Relaxed structures: Sn2Ge2SSe3

Hydrostatic pressure was applied to Sn2Ge2SSe3. The atoms and the lattice relaxed at each pressure.

Sn2Ge2SSe3 (Pm), at 1 GPa, relaxed in rev-vdW-DF2 (Quantum ESPRESSO):
{"group": "Pm", "cell": {"a": 4.404, "b": 3.965, "c": 11.045, "beta": 90.09}, "sites": [["Ge", "1a", 0.6467, 0, 0.6225], ["Ge", "1b", 0.1092, 0.5, 0.865], ["S", "1b", 0.9944, 0.5, 0.6506], ["Se", "1a", 0.4946, 0, 0.8489], ["Se", "1a", 0.9735, 0, 0.362], ["Se", "1b", 0.4704, 0.5, 0.1457], ["Sn", "1a", 0.9049, 0, 0.1089], ["Sn", "1b", 0.4062, 0.5, 0.3963]]}

Sn2Ge2SSe3 (Pm), at 2 GPa, relaxed in rev-vdW-DF2 (Quantum ESPRESSO):
{"group": "Pm", "cell": {"a": 4.35, "b": 3.948, "c": 10.955, "beta": 90.05}, "sites": [["Ge", "1a", 0.6439, 0, 0.6213], ["Ge", "1b", 0.1057, 0.5, 0.8661], ["S", "1b", 0.9954, 0.5, 0.6499], ["Se", "1a", 0.4954, 0, 0.8497], ["Se", "1a", 0.9717, 0, 0.3623], ["Se", "1b", 0.4689, 0.5, 0.1454], ["Sn", "1a", 0.9095, 0, 0.1072], ["Sn", "1b", 0.4094, 0.5, 0.398]]}

Sn2Ge2SSe3 (Pm), at 3 GPa, relaxed in rev-vdW-DF2 (Quantum ESPRESSO):
{"group": "Pm", "cell": {"a": 4.3, "b": 3.933, "c": 10.878, "beta": 90.0}, "sites": [["Ge", "1a", 0.6408, 0, 0.6206], ["Ge", "1b", 0.1014, 0.5, 0.8674], ["S", "1b", 0.9961, 0.5, 0.6496], ["Se", "1a", 0.4953, 0, 0.8505], ["Se", "1a", 0.9706, 0, 0.3623], ["Se", "1b", 0.4684, 0.5, 0.145], ["Sn", "1a", 0.9144, 0, 0.1054], ["Sn", "1b", 0.4131, 0.5, 0.3991]]}

Sn2Ge2SSe3 (Pm), at 4 GPa, relaxed in rev-vdW-DF2 (Quantum ESPRESSO):
{"group": "Pm", "cell": {"a": 4.256, "b": 3.92, "c": 10.818, "beta": 90.03}, "sites": [["Ge", "1a", 0.6371, 0, 0.3796], ["Ge", "1b", 0.0971, 0.5, 0.132], ["S", "1b", 0.9961, 0.5, 0.3509], ["Se", "1a", 0.4951, 0, 0.1488], ["Se", "1a", 0.97, 0, 0.6377], ["Se", "1b", 0.4683, 0.5, 0.8552], ["Sn", "1a", 0.9195, 0, 0.8956], ["Sn", "1b", 0.4168, 0.5, 0.6001]]}
